Relaxed structures: In2TeS

Films of In2TeS with (110) faces were cut to different thicknesses. Each has the bulk's composition, and bare surfaces. Indices refer to the conventional cell of the ordered crystal (Pmn21). The in-plane lattice was held at the bulk's, and all atoms relaxed.

The (110) surface of In2TeS (Pmn21), 6.3 Å film, relaxed in PBEsol:
16
Lattice="11.1339 0 0 0 6.2901 0 0 0 17.0495" pbc="T T F"
Te 3.943 0.432 6.668
Te 9.51 3.408 6.668
S 7.272 0.242 7.131
S 1.706 3.597 7.131
In 6.87 4.011 7.418
In 1.303 6.119 7.418
In 9.75 0.637 7.465
In 4.183 3.203 7.465
In 4.183 0.058 9.585
In 6.87 0.866 9.632
In 1.303 2.974 9.632
In 9.75 3.782 9.585
S 1.706 0.452 9.919
S 7.272 3.387 9.919
Te 9.51 0.263 10.381
Te 3.943 3.577 10.382

The (110) surface of In2TeS (Pmn21), 6.3 Å film, relaxed in r2SCAN:
16
Lattice="11.0683 0 0 0 6.6583 0 0 0 17.0495" pbc="T T F"
Te 3.874 0.624 6.641
Te 9.409 3.44 6.641
S 7.275 0.081 7.148
S 1.741 3.983 7.148
In 6.832 4.215 7.43
In 1.298 6.508 7.43
In 9.689 0.674 7.492
In 4.155 3.39 7.492
In 4.155 0.061 9.558
In 6.832 0.885 9.62
In 1.298 3.179 9.62
In 9.689 4.003 9.558
S 1.741 0.654 9.902
S 7.275 3.41 9.902
Te 9.409 0.111 10.409
Te 3.874 3.953 10.409

The (110) surface of In2TeS (Pmn21), 9.4 Å film, relaxed in PBEsol:
24
Lattice="11.1339 0 0 0 6.2901 0 0 0 20.175" pbc="T T F"
Te 3.977 0.557 6.935
Te 9.544 3.63 6.936
In 9.721 0.797 7.205
In 4.155 3.39 7.204
S 7.218 0.445 7.293
S 1.652 3.741 7.293
In 6.863 4.227 7.423
In 1.296 6.25 7.423
In 4.185 0.363 10.085
Te 9.638 0.453 10.088
S 1.656 0.595 10.087
In 6.899 0.97 10.09
In 1.332 3.217 10.085
S 7.223 3.592 10.088
Te 4.072 3.734 10.087
In 9.752 3.823 10.089
In 6.862 4.227 12.752
In 1.296 6.25 12.752
S 7.219 0.446 12.882
S 1.651 3.742 12.882
In 9.721 0.797 12.971
In 4.154 3.39 12.97
Te 3.977 0.557 13.239
Te 9.544 3.63 13.24

The (110) surface of In2TeS (Pmn21), 9.4 Å film, relaxed in r2SCAN:
24
Lattice="11.0683 0 0 0 6.6583 0 0 0 20.175" pbc="T T F"
Te 9.463 3.395 6.614
Te 3.879 0.6 6.754
S 7.247 6.651 6.889
In 9.587 0.655 7.096
S 1.775 3.97 7.126
In 4.257 3.422 7.311
In 6.966 4.243 7.323
In 1.221 6.496 7.361
In 4.215 0.29 9.62
In 1.176 3.289 9.564
Te 9.37 0.334 10.025
S 1.72 0.752 9.966
Te 3.836 4.098 10.149
S 7.254 3.68 10.209
In 6.71 1.143 10.611
In 9.749 4.142 10.555
In 6.755 4.594 12.814
In 1.432 0.189 12.852
In 9.791 1.01 12.864
S 7.309 0.462 13.049
In 4.053 3.777 13.079
S 1.713 4.439 13.286
Te 9.414 3.832 13.421
Te 3.929 1.037 13.561

The (110) surface of In2TeS (Pmn21), 12.5 Å film, relaxed in PBEsol:
32
Lattice="11.1339 0 0 0 6.2901 0 0 0 23.3004" pbc="T T F"
Te 3.953 0.755 6.71
Te 9.519 3.765 6.712
S 7.262 0.59 7.153
S 1.693 3.929 7.155
In 1.308 0.163 7.416
In 9.75 0.978 7.376
In 4.184 3.542 7.375
In 6.876 4.357 7.417
In 4.181 0.442 9.717
In 6.869 1.203 9.679
In 1.302 3.317 9.681
In 9.746 4.079 9.718
S 1.675 0.776 9.93
S 7.24 3.746 9.931
Te 9.54 0.619 10.309
Te 3.973 3.903 10.309
Te 3.973 0.77 12.992
Te 9.54 3.776 12.991
S 7.242 0.613 13.37
S 1.673 3.933 13.369
In 1.302 0.186 13.621
In 9.747 0.947 13.584
In 4.179 3.6 13.582
In 6.869 4.362 13.619
In 4.183 0.412 15.924
In 6.875 1.226 15.884
In 1.309 3.322 15.884
In 9.75 4.138 15.926
S 1.695 0.799 16.148
S 7.26 3.751 16.145
Te 9.52 0.634 16.591
Te 3.952 3.914 16.589

The (110) surface of In2TeS (Pmn21), 12.5 Å film, relaxed in r2SCAN:
32
Lattice="11.0683 0 0 0 6.6583 0 0 0 23.3004" pbc="T T F"
Te 3.889 0.97 6.586
Te 9.423 3.822 6.588
S 7.272 0.454 7.078
S 1.739 4.338 7.078
In 1.308 0.209 7.329
In 9.695 1.051 7.333
In 4.163 3.742 7.334
In 6.839 4.584 7.328
In 4.149 0.465 9.618
In 6.828 1.249 9.555
In 1.294 3.543 9.555
In 9.685 4.328 9.617
S 1.704 1.003 9.81
S 7.239 3.788 9.809
Te 9.427 0.496 10.275
Te 3.893 4.297 10.275
Te 3.892 0.975 13.026
Te 9.427 3.831 13.025
S 7.238 0.467 13.49
S 1.705 4.341 13.491
In 1.294 0.221 13.746
In 9.683 1.006 13.682
In 4.15 3.8 13.684
In 6.828 4.585 13.745
In 4.161 0.419 15.967
In 6.842 1.261 15.971
In 1.305 3.545 15.972
In 9.697 4.386 15.967
S 1.737 1.016 16.222
S 7.273 3.791 16.222
Te 9.423 0.5 16.714
Te 3.888 4.307 16.713

The (110) surface of In2TeS (Pmn21), 15.6 Å film, relaxed in PBEsol:
40
Lattice="11.1339 0 0 0 6.2901 0 0 0 26.4259" pbc="T T F"
Te 3.991 0.879 6.792
Te 9.509 3.911 6.941
S 1.696 4.063 7.185
S 7.221 0.736 7.349
In 9.701 1.087 7.271
In 1.297 0.315 7.412
In 4.206 3.685 7.383
In 6.886 4.54 7.556
In 1.267 3.449 9.678
In 4.189 0.666 9.766
S 1.674 0.922 9.947
Te 9.651 0.776 10.178
In 6.888 1.289 10.235
S 7.226 3.907 10.189
In 9.769 4.175 10.18
Te 3.926 4.08 10.292
S 7.217 0.8 12.935
In 6.848 4.554 12.877
In 9.743 1.122 13.119
Te 4.001 0.903 13.186
Te 9.568 3.979 13.24
In 4.176 3.76 13.307
In 1.281 0.328 13.548
S 1.65 4.082 13.491
Te 9.493 0.802 16.134
In 4.202 0.707 16.246
S 1.659 0.975 16.237
In 1.322 3.593 16.191
Te 4.084 4.105 16.248
S 7.24 3.96 16.479
In 6.834 1.433 16.748
In 9.756 4.216 16.66
In 1.319 0.342 18.87
In 9.773 1.196 19.043
In 6.864 4.566 19.014
S 1.654 4.146 19.077
S 7.263 0.818 19.241
In 4.134 3.794 19.155
Te 3.942 0.971 19.485
Te 9.557 4.002 19.634

The (110) surface of In2TeS (Pmn21), 15.6 Å film, relaxed in r2SCAN:
40
Lattice="11.0683 0 0 0 6.6583 0 0 0 26.4259" pbc="T T F"
Te 3.928 1.01 6.571
Te 9.421 3.79 6.596
S 1.789 4.386 7.003
In 9.63 1.047 7.132
In 1.279 0.267 7.247
S 7.249 0.428 7.169
In 4.242 3.802 7.33
In 6.941 4.627 7.403
In 1.196 3.605 9.378
In 4.197 0.6 9.456
S 1.733 1.116 9.725
Te 9.555 0.632 10.11
S 7.27 3.935 10.108
In 6.822 1.3 10.247
Te 3.771 4.451 10.21
In 9.776 4.39 10.391
In 6.746 4.773 12.69
S 7.17 0.638 12.869
Te 3.855 1.145 13.143
In 9.648 1.154 13.068
Te 9.389 4.022 13.283
In 4.114 4.014 13.358
S 1.636 4.529 13.557
In 1.212 0.394 13.736
In 4.242 0.777 16.035
Te 9.305 0.716 16.216
In 1.288 3.867 16.179
S 1.736 1.232 16.318
Te 4.021 4.535 16.316
S 7.267 4.051 16.701
In 6.73 1.562 17.047
In 9.732 4.567 16.97
In 1.407 0.54 19.023
In 9.776 1.365 19.096
In 6.813 4.901 19.179
In 4.096 4.121 19.294
S 1.715 4.739 19.256
S 7.323 0.781 19.423
Te 3.887 1.377 19.83
Te 9.462 4.157 19.855
